CrCo2PtN (P4/mmm)

This crystal was modelled from FeCo2PdN (P4/mmm) by replacing Fe by Cr, then replacing Pd by Pt.

We optimised the atoms and lattice with plane-wave PBEsol in VASP, keeping the symmetry. We then ran the hybrid HSE06 (VASP) on the result.

Computing times, on virtual CPUs of a shared Intel Xeon server
Method | k-points | One run
PBEsol (VASP) | 10×10×10 | not given
r2SCAN (VASP) | 10×10×10 | not given
M06-SX (VASP) | 5×5×5 | not given
HSE06 (VASP) | 8×8×8 | not given
PBEsol+DMFT (w2dynamics) | 16×16×16 | 11 min on 8 CPUs
One run is the wall time to compute the 5-atom cell from scratch, at fixed geometry with those k-points, plus any analysis of its bands, orbitals and charges, which differs between methods. HSE06 (VASP) takes its exact exchange from every second k-point along each axis. DMFT's k-points and times are for primitive cells, which can have fewer atoms, and one run covers its bands and all the iterations of its loop.

The anisotropy is the energy with the spins across an axis, as a mean over such directions, less that with them along it. Here that axis is the crystal's main axis of symmetry. It is the spin-orbit part alone, with no dipolar or shape energy, for a perfectly ordered crystal at 0 K, from the magnetic force theorem on a finer k-mesh than the one listed (in the first method, 17×17×17). In tests on 17 metals, PBEsol gave the measured sign for 16, but came within a factor of two for only 10. HSE06 tends to make a metal's bands too wide and its moments too large, so a GGA is often nearer to measurement. Bulk CrCo2PtN was computed with parallel spins. At its relaxed geometry under PBEsol, the lower of two antiparallel starts ends about 20 meV per magnetic atom higher, and no other order was tried.

Property | Method and value
Formation energy (eV/atom) | PBEsol gives −0.196
Spin moment per atom (μB) | PBEsol gives 0.78, HSE06 gives 1.29
Volume per atom (Å³) | PBEsol gives 10.69
Magnetocrystalline anisotropy (positive for an easy axis), in meV/atom | PBEsol gives 1.300

It has no band gap in PBEsol, and the states at the Fermi level are mainly Co d and Cr d. It has none in HSE06 either. LDA in the program GPAW disagrees on the spin moment per atom, giving 0.30 μB. Dynamical mean-field theory (PBEsol+DMFT in w2dynamics; U = 8.1 eV and J = 0.88 eV on Co d; U = 5.7 eV and J = 0.7 eV on Cr d; a static U of 6 eV on N p) describes the paramagnet at 600 K. Such results depend on U and J, and some true Mott insulators stay metals. The paramagnet is a metal whose quasiparticles are damped, so its mass enhancement is rough. It has a mass enhancement of 2.2 and unscreened d moments of up to 1.5 μB.

At 0 K, the machine-learned potential SevenNet-l3i5 finds it unstable, with imaginary vibration at the zone centre (down to 35i cm⁻¹).

The crystal is tetragonal (P4/mmm). Its primitive cell in JSON:
{"lattice_angstrom": [[0.0, 2.6585, -2.6585], [0.0, 2.6585, 2.6585], [3.7807, 0.0, 0.0]], "species": ["N", "Cr", "Co", "Co", "Pt"], "fractional": [[0.0, 0.0, 0.5], [0.0, 0.0, 0.0], [0.0, 0.5, 0.5], [0.5, 0.0, 0.5], [0.5, 0.5, 0.0]]}